Relaxed structures: Al4P2AsSb

In Al4P2AsSb, every Al atom was replaced by B or Ga. Each began in the structure of Al4P2AsSb, and the atoms and the lattice relaxed within its symmetry.

Al4P2AsSb (Pmm2), relaxed in PBEsol (VASP):
{"group": "Pmm2", "cell": {"a": 4.026, "b": 8.061, "c": 5.683}, "sites": [["Al", "1a", 0, 0, 0.2498], ["Al", "1b", 0, 0.5, 0.2889], ["Al", "2h", 0.5, 0.2354, 0.7313], ["As", "1c", 0.5, 0, 0.0008], ["P", "2g", 0, 0.241, 0.4996], ["Sb", "1d", 0.5, 0.5, 0.9987]]}

B4P2AsSb (Pmm2), relaxed in PBEsol (VASP):
{"group": "Pmm2", "cell": {"a": 3.359, "b": 6.726, "c": 4.778}, "sites": [["As", "1c", 0.5, 0, 0.997], ["B", "1a", 0, 0, 0.2535], ["B", "1b", 0, 0.5, 0.2968], ["B", "2h", 0.5, 0.2347, 0.7257], ["P", "2g", 0, 0.2426, 0.4999], ["Sb", "1d", 0.5, 0.5, 0.0016]]}

Ga4P2AsSb (Pmm2), held on the lattice of Al4P2AsSb, relaxed in PBEsol (VASP):
{"group": "Pmm2", "cell": {"a": 4.026, "b": 8.061, "c": 5.683}, "sites": [["As", "1c", 0.5, 0, 0.9993], ["Ga", "1a", 0, 0, 0.2505], ["Ga", "1b", 0, 0.5, 0.286], ["Ga", "2h", 0.5, 0.2371, 0.7323], ["P", "2g", 0, 0.2424, 0.4997], ["Sb", "1d", 0.5, 0.5, 0.0001]]}
